Orthorhombic Hf2Ti2CN3 from first principles

Hf2Ti2CN3 was modelled from Hf2Zr2CN3 (Pmmm; itself made from HfN by substitution) by replacing Zr by Ti.

Structure relaxed by r2SCAN in our DFT code. Relaxed separately: PBEsol (our DFT code).

Computing times, on virtual CPUs of a shared AMD EPYC server
Method | k-points | One run
r2SCAN (our DFT code) | 11×8×6 | 58 s on 1 CPU
PBEsol (our DFT code) | 11×8×6 | 40 s on 1 CPU
OFR2 (VASP) | 11×8×6 | not given
LAK (VASP) | 11×8×6 | not given
HSE06 (our DFT code) | 9×7×5 | 50 s on 4 CPUs
PBEsol+DMFT (w2dynamics) | 12×8×6 | not given
One run is the wall time to compute the 8-atom cell from scratch, at fixed geometry with those k-points, plus any analysis of its bands, orbitals and charges, which differs between methods. DMFT's k-points and times are for primitive cells, which can have fewer atoms, and one run covers its bands and all the iterations of its loop.

The formation energy's elemental references include diamond-cubic C. The resistivity is only the part that phonons cause in a perfect, ordered crystal, by the Boltzmann equation with harmonic phonons and no thermal expansion. In tests, half of 74 compounds measured 1.1 to 2 times r2SCAN's value, or 1.2 to 2.1 times PBEsol's, in part from their defects. A quarter measured more, carbides often several times as much, and a few about a third less than was computed. Spin-orbit coupling is left out, and can matter with Hf: in tests with Ta, W, Re, Ir and Pt, leaving it out put the resistivity 4 to 36% low. The mean over directions is the inverse of the mean conductivity, and is near a polycrystal's value.

data_Hf2Ti2CN3
_symmetry_space_group_name_H-M 'Pmmm'
_symmetry_Int_Tables_number 47
_cell_length_a 3.127
_cell_length_b 4.425
_cell_length_c 6.268
_cell_angle_alpha 90
_cell_angle_beta 90
_cell_angle_gamma 90
loop_
_atom_site_label
_atom_site_fract_x
_atom_site_fract_y
_atom_site_fract_z
C1 0.5 0 0.5
N1 0 0.5 0.2464
N2 0.5 0 0
Ti1 0 0 0.2608
Hf1 0.5 0.5 0.5
Hf2 0.5 0.5 0

Formation energy (eV/atom): r2SCAN gives −1.724, PBEsol gives −1.668
Volume per atom (Å³): r2SCAN gives 10.84, PBEsol gives 10.63
Resistivity from phonons at 300 K (mean over directions), in μΩ cm: r2SCAN gives 17.3, PBEsol gives 15.4
Bulk modulus (GPa): PBEsol gives 276

It has no band gap in r2SCAN, and the states at the Fermi level are mainly Ti d and Hf d. It has none in HSE06 either. Dynamical mean-field theory (PBEsol+DMFT in w2dynamics; U = 4.6 eV and J = 0.57 eV on Ti d; a static U of 6 eV on N p) describes the paramagnet at 600 K. Such results depend on U and J, and some true Mott insulators stay metals. The paramagnet is a Fermi liquid. It has a mass enhancement of 1.1 and no large unscreened d moment.

At 0 K, r2SCAN finds no imaginary vibration in a supercell of 192 atoms.